Computed properties of LaY2ScP4 (Imma)

LaY2ScP4 was modelled from LaY2ScP4 (P2/m) by rearranging the Sc and Y atoms into a pattern of space group Imma.

r2SCAN: meta-GGA DFT (VASP), gave the structure
PBEsol: plane-wave DFT (VASP), relaxed for itself
PET-OMat-S: machine-learned potential, relaxed for itself

Computing times, on virtual CPUs of a shared Intel Xeon server
Method | k-points | One run
r2SCAN (VASP) | 6×6×6 | not given
r2SCAN (GPAW) | 6×6×6 | 1.7 h on 8 CPUs
PBEsol (VASP) | 6×6×6 | not given
PET-OMat-S | n/a | under 1 s on 1 CPU
One run is the wall time to compute the 16-atom cell from scratch, at fixed geometry with those k-points, plus any analysis of its bands, orbitals and charges, which differs between methods.

The formation energy's elemental references include orthorhombic P.

data_LaY2ScP4
_symmetry_space_group_name_H-M 'Imma'
_symmetry_Int_Tables_number 74
_cell_length_a 8.078
_cell_length_b 11.412
_cell_length_c 8.082
_cell_angle_alpha 90
_cell_angle_beta 90
_cell_angle_gamma 90
loop_
_atom_site_label
_atom_site_fract_x
_atom_site_fract_y
_atom_site_fract_z
P1 0.25 0.0045 0.75
P2 0 0.25 0.5095
P3 0 0.75 0.0096
Sc1 0 0 0.5
Y1 0 0 0
Y2 0.25 0.25 0.75
La1 0.25 0.25 0.25

La has 6 P at 2.90 to 2.91 Å; Y has 6 P at 2.80 to 2.86 Å; Sc has 6 P at 2.85 to 2.86 Å.

Property | Method and value
Formation energy (eV/atom) | r2SCAN gives −1.747, PBEsol gives −1.540, PET-OMat-S gives −1.534
Volume per atom (Å³) | r2SCAN gives 23.29, PBEsol gives 22.32, PET-OMat-S gives 23.17
Bulk modulus (GPa) | PET-OMat-S gives 80

It has no band gap in r2SCAN.

At 0 K, PET-OMat-S finds no imaginary vibration at the zone centre. In r2SCAN another ordering, of space group Cmmm, lies 46 meV/atom lower.